Computed properties of Na5AuBr4 (C2/m)

Na5AuBr4 was derived from K5AuCl4 (C2/m) by replacing K by Na, then replacing Cl by Br.

How was it computed?
VASP relaxed the cell in HSE06, with PBE PAW potentials (Na_pv, Br, Au), a 450 eV cutoff, Gaussian smearing of 0.02 eV, 25% exact exchange screened at 0.2 1/Å, and energies, forces and stresses corrected to twice the k-points along each axis by r2SCAN's change. A copy was also relaxed with r2SCAN (VASP) and the machine-learned potential PET-MAD-S 1.6.

Computing times, on virtual CPUs of a shared Intel Xeon server
Method | k-points | One run
HSE06 (VASP) | 3×3×3 | 5.1 min on 8 CPUs
r2SCAN (VASP) | 6×6×6 | 6.3 min on 2 CPUs
SCAN (VASP) | 6×6×6 | 10 min on 2 CPUs
DSH (VASP) | 3×3×3 | 2.7 min on 12 CPUs
PET-MAD-S 1.6 | n/a | under 1 s on 1 CPU
One run is the wall time to compute the 10-atom cell from scratch, at fixed geometry with those k-points, plus any analysis of its bands, orbitals and charges, which differs between methods. One run of DSH (VASP) leaves out the run for its permittivity. Semilocal runs correct the energies, forces and stresses of HSE06 (VASP) for a coarse k-mesh, and a single run's time leaves them out.

The formation energy's elemental references include the Br2 molecule. The HSE06 k-mesh is coarse, which can put its gap about 0.1 eV off.

Where are the atoms?
data_Na5AuBr4
_symmetry_space_group_name_H-M 'C2/m'
_symmetry_Int_Tables_number 12
_cell_length_a 14.156
_cell_length_b 4.219
_cell_length_c 10.454
_cell_angle_alpha 90
_cell_angle_beta 119.59
_cell_angle_gamma 90
loop_
_atom_site_label
_atom_site_fract_x
_atom_site_fract_y
_atom_site_fract_z
Br1 0.2007 0 0.2986
Br2 0.4007 0 0.0999
Na1 0 0 0
Na2 0.798 0 0.1952
Na3 0.3965 0 0.603
Au1 0 0 0.5

What does the calculation predict?
Property | Method and value
Band gap (eV) | HSE06 gives 3.38, r2SCAN gives 3.32
Formation energy (eV/atom) | HSE06 gives −1.405, r2SCAN gives −1.545, PET-MAD-S 1.6 gives −1.535
Volume per atom (Å³) | HSE06 gives 27.15, r2SCAN gives 26.18, PET-MAD-S 1.6 gives 26.34
Bulk modulus (GPa) | PET-MAD-S 1.6 gives 21

In HSE06 the gap is nearly direct. The hybrid DSH in the program VASP disagrees on the band gap, giving 4.58 eV.

What is known of its stability?
At 0 K, PET-MAD-S 1.6 finds a vibration that is very soft or unstable.